Relaxed structures: Mg2CdZnO4

The Mg and Cd atoms of Mg2CdZnO4 were arranged in different patterns on the sites that they share. All patterns used one cell of 16 atoms with 6 of these sites, and the atoms and the lattice relaxed.

Mg2CdZnO4 (P4mm), P4mm order with 29% unlike pairs, relaxed in PBE (VASP):
{"group": "P4mm", "cell": {"a": 3.129, "c": 9.018}, "sites": [["Cd", "1a", 0, 0, 0.2471], ["Mg", "1a", 0, 0, 0.746], ["Mg", "1b", 0.5, 0.5, 0.5095], ["O", "1a", 0, 0, 0.5208], ["O", "1a", 0, 0, 0.9812], ["O", "1b", 0.5, 0.5, 0.2697], ["O", "1b", 0.5, 0.5, 0.7485], ["Zn", "1b", 0.5, 0.5, 0.9772]]}

Mg2CdZnO4 (P4/mmm), P4mm order with 57% unlike pairs, relaxed in PBE (VASP):
{"group": "P4/mmm", "cell": {"a": 3.16, "c": 8.842}, "sites": [["Cd", "1b", 0, 0, 0.5], ["Mg", "2h", 0.5, 0.5, 0.2347], ["O", "1c", 0.5, 0.5, 0], ["O", "1d", 0.5, 0.5, 0.5], ["O", "2g", 0, 0, 0.2339], ["Zn", "1a", 0, 0, 0]]}
